Relaxed structures: MnFe3Al4

In MnFe3Al4, every Al atom was replaced by Ga or In. Each began in the structure of MnFe3Al4, and the atoms and the lattice relaxed within its symmetry.

MnFe3Al4 (P4/mmm), spin-polarized, relaxed in LDA (our DFT code):
{"group": "P4/mmm", "cell": {"a": 2.814, "c": 11.497}, "sites": [["Al", "2h", 0.5, 0.5, 0.1361], ["Al", "2h", 0.5, 0.5, 0.3771], ["Fe", "1b", 0, 0, 0.5], ["Fe", "2g", 0, 0, 0.255], ["Mn", "1a", 0, 0, 0]]}

MnFe3Al4 (P4/mmm), spin-polarized, relaxed in optPBE-vdW (VASP):
{"group": "P4/mmm", "cell": {"a": 2.882, "c": 11.745}, "sites": [["Al", "2h", 0.5, 0.5, 0.1377], ["Al", "2h", 0.5, 0.5, 0.3766], ["Fe", "1b", 0, 0, 0.5], ["Fe", "2g", 0, 0, 0.2548], ["Mn", "1a", 0, 0, 0]]}

MnFe3Al4 (P4/mmm), spin-polarized, relaxed in r2SCAN+rVV10 (our DFT code) (doubtful: the cells may be in different spin or electronic states, so their differences needn't come from the stated change):
{"group": "P4/mmm", "cell": {"a": 2.856, "c": 11.955}, "sites": [["Al", "2h", 0.5, 0.5, 0.1393], ["Al", "2h", 0.5, 0.5, 0.3635], ["Fe", "1b", 0, 0, 0.5], ["Fe", "2g", 0, 0, 0.2504], ["Mn", "1a", 0, 0, 0]]}

MnFe3Al4 (P4/mmm), spin-polarized, relaxed in HSE06 (our DFT code) (doubtful):
{"group": "P4/mmm", "cell": {"a": 3.114, "c": 11.381}, "sites": [["Al", "2h", 0.5, 0.5, 0.1362], ["Al", "2h", 0.5, 0.5, 0.3787], ["Fe", "1b", 0, 0, 0.5], ["Fe", "2g", 0, 0, 0.2564], ["Mn", "1a", 0, 0, 0]]}

MnFe3Ga4 (P4/mmm), spin-polarized, relaxed in LDA (our DFT code):
{"group": "P4/mmm", "cell": {"a": 2.825, "c": 11.451}, "sites": [["Fe", "1b", 0, 0, 0.5], ["Fe", "2g", 0, 0, 0.253], ["Ga", "2h", 0.5, 0.5, 0.1336], ["Ga", "2h", 0.5, 0.5, 0.3768], ["Mn", "1a", 0, 0, 0]]}

MnFe3In4 (P4/mmm), spin-polarized, unstable to distortion according to a learned potential, relaxed in SOGGA11 (VASP):
{"group": "P4/mmm", "cell": {"a": 2.996, "c": 15.984}, "sites": [["Fe", "1b", 0, 0, 0.5], ["Fe", "2g", 0, 0, 0.2532], ["In", "2h", 0.5, 0.5, 0.1298], ["In", "2h", 0.5, 0.5, 0.3766], ["Mn", "1a", 0, 0, 0]]}

MnFe3In4 (P4/mmm), spin-polarized, unstable to distortion according to a learned potential, relaxed in LDA (our DFT code) (doubtful):
{"group": "P4/mmm", "cell": {"a": 3.006, "c": 12.973}, "sites": [["Fe", "1b", 0, 0, 0.5], ["Fe", "2g", 0, 0, 0.2548], ["In", "2h", 0.5, 0.5, 0.133], ["In", "2h", 0.5, 0.5, 0.3757], ["Mn", "1a", 0, 0, 0]]}

MnFe3In4 (P4/mmm), spin-polarized, unstable to distortion according to a learned potential, relaxed in optPBE-vdW (VASP):
{"group": "P4/mmm", "cell": {"a": 2.949, "c": 15.694}, "sites": [["Fe", "1b", 0, 0, 0.5], ["Fe", "2g", 0, 0, 0.2523], ["In", "2h", 0.5, 0.5, 0.1285], ["In", "2h", 0.5, 0.5, 0.3762], ["Mn", "1a", 0, 0, 0]]}

MnFe3In4 (P4/mmm), spin-polarized, unstable to distortion according to a learned potential, relaxed in r2SCAN+rVV10 (our DFT code) (doubtful):
{"group": "P4/mmm", "cell": {"a": 2.882, "c": 16.326}, "sites": [["Fe", "1b", 0, 0, 0.5], ["Fe", "2g", 0, 0, 0.2506], ["In", "2h", 0.5, 0.5, 0.1282], ["In", "2h", 0.5, 0.5, 0.3753], ["Mn", "1a", 0, 0, 0]]}

MnFe3Ga4 (P4/mmm), held on the lattice of MnFe3Al4, spin-polarized, relaxed in PBEsol (VASP):
{"group": "P4/mmm", "cell": {"a": 2.848, "c": 11.615}, "sites": [["Fe", "1b", 0, 0, 0.5], ["Fe", "2g", 0, 0, 0.2534], ["Ga", "2h", 0.5, 0.5, 0.1347], ["Ga", "2h", 0.5, 0.5, 0.3766], ["Mn", "1a", 0, 0, 0]]}

MnFe3Ga4 (P4/mmm), held on the lattice of MnFe3Al4, spin-polarized, relaxed in LDA (our DFT code):
{"group": "P4/mmm", "cell": {"a": 2.814, "c": 11.497}, "sites": [["Fe", "1b", 0, 0, 0.5], ["Fe", "2g", 0, 0, 0.2531], ["Ga", "2h", 0.5, 0.5, 0.1336], ["Ga", "2h", 0.5, 0.5, 0.3768], ["Mn", "1a", 0, 0, 0]]}

MnFe3Ga4 (P4/mmm), held on the lattice of MnFe3Al4, spin-polarized, relaxed in r2SCAN+rVV10 (our DFT code) (doubtful):
{"group": "P4/mmm", "cell": {"a": 2.856, "c": 11.954}, "sites": [["Fe", "1b", 0, 0, 0.5], ["Fe", "2g", 0, 0, 0.2542], ["Ga", "2h", 0.5, 0.5, 0.1334], ["Ga", "2h", 0.5, 0.5, 0.374], ["Mn", "1a", 0, 0, 0]]}

MnFe3Ga4 (P4/mmm), held on the lattice of MnFe3Al4, spin-polarized, relaxed in HSE06 (our DFT code) (doubtful):
{"group": "P4/mmm", "cell": {"a": 2.952, "c": 11.539}, "sites": [["Fe", "1b", 0, 0, 0.5], ["Fe", "2g", 0, 0, 0.2582], ["Ga", "2h", 0.5, 0.5, 0.137], ["Ga", "2h", 0.5, 0.5, 0.3788], ["Mn", "1a", 0, 0, 0]]}
